Orthorhombic ScGa3Al2P6 from first principles

ScGa3Al2P6 was built from Ga2AlN3 (C2221; itself made from GaN by substitution) by rearranging the Al and Ga atoms into a pattern of space group C222, then replacing N by P, then replacing 25% of the Ga by Sc in an ordered pattern.

HSE06: hybrid DFT (VASP), gave the structure
r2SCAN: meta-GGA DFT (VASP), relaxed for itself
PET-OMAD-S: machine-learned potential, relaxed for itself

Computing times, on virtual CPUs of a shared Intel Xeon server
Method | k-points | One run
HSE06 (VASP) | 3×3×3 | 10 min on 16 CPUs
r2SCAN (VASP) | 5×5×4 | 3.6 min on 4 CPUs
TASK (VASP) | 5×5×4 | 8.1 min on 1 CPU
PET-OMAD-S | n/a | under 1 s on 1 CPU
One run is the wall time to compute the 12-atom cell from scratch, at fixed geometry with those k-points, plus any analysis of its bands, orbitals and charges, which differs between methods. Semilocal runs correct the energies, forces and stresses of HSE06 (VASP) for a coarse k-mesh, and a single run's time leaves them out.

The formation energy's elemental references include orthorhombic P. The HSE06 k-mesh is coarse, which can put its gap about 0.05 eV off.

Band gap (eV): HSE06 gives 2.27, r2SCAN gives 1.72
Formation energy (eV/atom): HSE06 gives −0.639, r2SCAN gives −0.652, PET-OMAD-S gives −0.503
Volume per atom (Å³): HSE06 gives 21.37, r2SCAN gives 21.31, PET-OMAD-S gives 21.16
Bulk modulus (GPa): PET-OMAD-S gives 78
Harmonic-mean electron mass (m_e): HSE06 gives 0.466, r2SCAN gives 0.453
Harmonic-mean hole mass (m_e): HSE06 gives 0.49, r2SCAN gives 0.53

In HSE06 the gap is direct; the valence edge is mainly P p; the conduction edge is mainly Sc d and Ga s.

At 0 K, PET-OMAD-S finds no imaginary vibration in a supercell of 24 atoms. Its HSE06 energy of mixing from Ga2AlP3 and Sc2AlP3 in the C222 structure is +32 meV/atom.

data_ScGa3Al2P6
_symmetry_space_group_name_H-M 'C222'
_symmetry_Int_Tables_number 21
_cell_length_a 5.537
_cell_length_b 16.695
_cell_length_c 5.549
_cell_angle_alpha 90
_cell_angle_beta 90
_cell_angle_gamma 90
loop_
_atom_site_label
_atom_site_fract_x
_atom_site_fract_y
_atom_site_fract_z
P1 0.25 0.75 0.2452
P2 0.2605 0.0886 0.2635
Al1 0 0.17 0.5
Sc1 0 0 0
Ga1 0 0.5 0.5
Ga2 0 0.3319 0